Computed properties of RuCo4Si10 (C2/m)

The starting structure is that of CoSi2 (Fm-3m), with 1/5 of the Co replaced by Ru in one ordered arrangement.

We optimised the atoms and lattice with plane-wave PBE in VASP, keeping the symmetry. For comparison we relaxed it with the machine-learned potential PET-OMat-S and r2SCAN (VASP).

Computing times, on virtual CPUs of a shared server
Method | k-points | One run
PBE (VASP) | 8×8×8 | 3.4 min on 6 CPUs
r2SCAN (VASP) | 8×8×8 | 4.5 min on 16 CPUs
PET-OMat-S | n/a | under 1 s on 1 CPU
One run is the wall time to compute the 15-atom cell from scratch, at fixed geometry with those k-points, plus any analysis of its bands, orbitals and charges, which differs between methods.

A machine-learned potential finds that this structure, once disturbed, distorts and gains at least 8 meV per atom. The density of states is a broadened average over interpolated bands, and can be 20% or more from the value at the Fermi level itself. The properties listed below are for a state with no moment on Co.

Monoclinic, C2/m (No. 12), with a = 12.236 Å, b = 3.809 Å, c = 9.216 Å, β = 112.9°
Si 4i (0.1960, 0, 0.056), 4i (0.0227, 0, 0.779), 4i (0.5939, 0, 0.152), 4i (0.2193, 0, 0.571), 4i (0.3837, 0, 0.336)
Co 4i (0.3902, 0, 0.089), 4i (0.1802, 0, 0.305)
Ru 2c (0, 0, 1/2)

Property | PBE | PET-OMat-S | r2SCAN
Formation energy (eV/atom) | −0.422 | −0.407 | n/a
Volume per atom (Å³) | 13.19 | 13.20 | 12.89
Bulk modulus (GPa) | n/a | 157 | n/a
Density of states within 0.4 eV of E_F (states/eV per atom) | 0.35 | n/a | 0.29

It has no band gap in PBE.

At 0 K, PET-OMat-S finds it unstable, with imaginary vibration in a supercell of 60 atoms (down to 46i cm⁻¹).